Magnetic moments of Co4Al3B2 (P4/mmm)

The starting structure is that of Ru4Al3B2 (P4/mmm), with Ru replaced by Co.

Method
VASP relaxed the atoms and the lattice in PBE, with PBE PAW potentials (B, Al, Co), a 520 eV cutoff, Gaussian smearing of 0.1 eV and 3×3×10 k-points along the computed cell's own vectors. The spins are collinear and spin–orbit coupling is left out, so no moment has an orbital part. An atom's moment is the part within a sphere round it, so the atoms' moments needn't add up to the cell's. In a test, such moments on V to Ni lay typically 0.2 to 0.4 μB from measured ordered moments.

Computing times, on virtual CPUs of a shared Intel Xeon server
Method | k-points | Work | Runs | Total CPU time
PBE (VASP) | 3×3×10 | 1 cell of 18 atoms, relaxed | 4 | 1.9 h
A total includes any relaxation, mostly from another method's geometry, and further runs for band edges, spin states, other properties or references, whose cells and meshes can differ.

The PBE formation energy is against the pure elements, each relaxed by the same method, and has no fitted corrections. In a test on known compounds, such values lay typically 0.05 eV per atom from measured enthalpies, and over 0.18 in one case of ten. It doesn't show whether the crystal is stable against other compounds.

Results
Property | Method and value
Net spin moment of the 18-atom cell | PBE gives 3.45 μB
Formation energy | PBE gives −0.441 eV/atom
Volume | PBE gives 10.16 Å³ per atom

In PBE the state given has parallel spins, and no gap or one of under 0.1 eV. Its spins started with sizes of 2.5 μB on Co. The crystal was first relaxed from a start with parallel spins, and two other patterns of signs were then tried at that geometry. Both ended with much the same moments as the first. An order that wasn't tried may lie lower. The relaxation kept the symmetry of the atoms and their starting spins. Any distortions of under 0.02 Å were then averaged out.

Structure
The crystal is tetragonal (P4/mmm). Its 18-atom cell in extended XYZ format, in Å:
18
Lattice="8.1772 0 0 0 8.1772 0 0 0 2.7357" pbc="T T T"
B 2.503 2.503 1.368
B 5.674 2.503 1.368
B 2.503 5.674 1.368
B 5.674 5.674 1.368
Al 0 0 1.368
Al 4.089 4.089 1.368
Al 2.829 0 1.368
Al 0 2.829 1.368
Al 0 5.349 1.368
Al 5.349 0 1.368
Co 6.713 6.713 0
Co 1.464 6.713 0
Co 6.713 1.464 0
Co 1.464 1.464 0
Co 6.258 4.089 0
Co 4.089 6.258 0
Co 4.089 1.919 0
Co 1.919 4.089 0

Spin moments in μB, in the same order of atoms:
PBE: −0.01 −0.01 −0.01 −0.01 0.00 0.00 0.00 0.00 0.00 0.00 0.51 0.51 0.51 0.51 0.40 0.40 0.40 0.40